FeNiCl6 (P-31m)

FeNiCl6 was modelled from MnNiCl6 (P-31m) by replacing Mn by Fe.

Method
r2SCAN+rVV10: meta-GGA DFT (VASP), gave the structure
rev-vdW-DF2: plane-wave DFT (VASP), relaxed for itself

Computing times, on virtual CPUs of a shared Intel Xeon server
Method | k-points | One run
r2SCAN+rVV10 (VASP) | 7×7×6 | 12 min on 16 CPUs
rev-vdW-DF2 (VASP) | 7×7×6 | 2.5 min on 12 CPUs
One run is the wall time to compute the 8-atom cell from scratch, at fixed geometry with those k-points, plus any analysis of its bands, orbitals and charges, which differs between methods.

r2SCAN+rVV10 tends to overstate a metal's moments. r2SCAN+rVV10 often misses the gap of magnetic compounds like this one. The density of states is a broadened average over interpolated bands, and can be 20% or more from the value at the Fermi level itself. The spins were started parallel, and another order may lie lower.

Structure
data_FeNiCl6
_symmetry_space_group_name_H-M 'P-31m'
_symmetry_Int_Tables_number 162
_cell_length_a 5.971
_cell_length_b 5.971
_cell_length_c 5.763
_cell_angle_alpha 90
_cell_angle_beta 90
_cell_angle_gamma 120
loop_
_atom_site_label
_atom_site_fract_x
_atom_site_fract_y
_atom_site_fract_z
Cl1 0 0.3072 0.2428
Fe1 0 0 0.5
Ni1 0 0 0

Properties
Property | Method and value
Formation energy (eV/atom) | r2SCAN+rVV10 gives −0.900
Spin moment per atom (μB) | r2SCAN+rVV10 gives 0.75, rev-vdW-DF2 gives 0.48
Volume per atom (Å³) | r2SCAN+rVV10 gives 22.24
Density of states at E_F (states/eV per atom) | r2SCAN+rVV10 gives 0.56, rev-vdW-DF2 gives 0.99

It has no band gap in r2SCAN+rVV10, and the states at the Fermi level are mainly Cl p and Ni d. The hybrid HSE06 in the program VASP has no result, as it failed a test of convergence. PBEsol+DMFT in the program w2dynamics has no result, as it moved more charge than its fixed density allows.